Relaxed structures: Au3AsS3

In Au3AsS3, one As atom in 4 was replaced by Zn, Sb or Pb. All runs used one cell of 28 atoms, in which the atoms and the lattice relaxed.

Zn substituting for As in Au3AsS3 (R3c), 1 in 4, spin-polarized, relaxed in PBEsol (VASP):
{"group": "R3", "cell": {"a": 10.355, "c": 18.344}, "sites": [["As", "3a", 0, 0, 0.427], ["As", "3a", 0, 0, 0.6689], ["As", "3a", 0, 0, 0.9219], ["Au", "9b", 0.0406, 0.7861, 0.8278], ["Au", "9b", 0.0459, 0.2787, 0.5807], ["Au", "9b", 0.0483, 0.774, 0.3267], ["Au", "9b", 0.0566, 0.4677, 0.7451], ["S", "9b", 0.213, 0.4277, 0.9061], ["S", "9b", 0.2143, 0.4445, 0.4046], ["S", "9b", 0.2156, 0.4508, 0.6629], ["S", "9b", 0.2183, 0.7703, 0.1642], ["Zn", "3a", 0, 0, 0.1917]]}

Sb substituting for As in Au3AsS3 (R3c), 1 in 4, relaxed in PBEsol (VASP):
{"group": "R3", "cell": {"a": 10.542, "c": 18.134}, "sites": [["As", "3a", 0, 0, 0.4236], ["As", "3a", 0, 0, 0.6752], ["As", "3a", 0, 0, 0.9235], ["Au", "9b", 0.0497, 0.7835, 0.831], ["Au", "9b", 0.0499, 0.5974, 0.9945], ["Au", "9b", 0.0529, 0.4553, 0.7434], ["Au", "9b", 0.054, 0.4511, 0.2432], ["S", "9b", 0.2107, 0.7707, 0.9128], ["S", "9b", 0.215, 0.1038, 0.4948], ["S", "9b", 0.2159, 0.1038, 0.745], ["S", "9b", 0.2167, 0.1013, 0.9946], ["Sb", "3a", 0, 0, 0.1636]]}

Pb substituting for As in Au3AsS3 (R3c), 1 in 4, relaxed in PBEsol (VASP):
{"group": "R3", "cell": {"a": 10.467, "c": 18.449}, "sites": [["As", "3a", 0, 0, 0.4265], ["As", "3a", 0, 0, 0.6753], ["As", "3a", 0, 0, 0.9215], ["Au", "9b", 0.0358, 0.7844, 0.8341], ["Au", "9b", 0.0475, 0.4569, 0.74], ["Au", "9b", 0.0496, 0.609, 0.9967], ["Au", "9b", 0.0526, 0.2788, 0.5773], ["Pb", "3a", 0, 0, 0.1595], ["S", "9b", 0.2042, 0.7807, 0.9132], ["S", "9b", 0.2135, 0.4485, 0.6607], ["S", "9b", 0.2141, 0.4474, 0.4098], ["S", "9b", 0.2177, 0.1096, 0.495]]}
